Relaxed structures: GaAlO3

The amount of F in GaAlO3 was varied, by putting it in place of one O atom in cells of 20 and 10 atoms. In each cell the atoms and the lattice relaxed.

F substituting for O in GaAlO3 (R3c), 8.33% F, relaxed in LDA (VASP):
20
Lattice="-4.9171 -0.0129 -0.018 2.4474 -4.2478 0.0163 2.4875 -1.4266 8.7843" pbc="T T T"
Ga -2.471 -1.376 0.379
O -0.665 -1.507 1.048
O -0.817 -4.053 1.091
O 1.535 -2.909 1.077
Al 2.452 -4.242 1.992
Ga -0.028 -2.821 2.591
O 0.953 -4.321 3.242
O -1.812 -2.91 3.247
O 0.817 -1.241 3.237
Al -2.468 -1.399 4.165
Ga 2.438 -4.239 4.719
O -0.701 -4.317 5.388
O -0.969 -1.493 5.375
O 1.606 -2.678 5.454
Al -0.079 -2.811 6.267
Ga -2.527 -1.567 6.982
F 1.108 -3.977 7.623
O -1.34 -3.124 7.641
O 0.55 -1.59 7.671
Al 2.595 -4.299 8.636

F substituting for O in GaAlO3 (R3c), 16.7% F, relaxed in LDA (VASP):
10
Lattice="-2.4918 4.309 -0.0691 4.9906 0.0039 0.0587 -2.5503 -1.3973 -4.4122" pbc="T T T"
Ga -2.575 1.545 -4.08
O -0.746 1.456 -3.475
O 1.525 -0.024 -3.401
O -3.401 3.111 -3.37
Al -0.131 2.952 -2.546
Ga -0.14 -0.148 -1.659
F 1.085 1.754 -1.193
O -1.415 2.613 -1.201
O 2.966 -0.124 -1.075
Al 2.575 1.444 -0.112
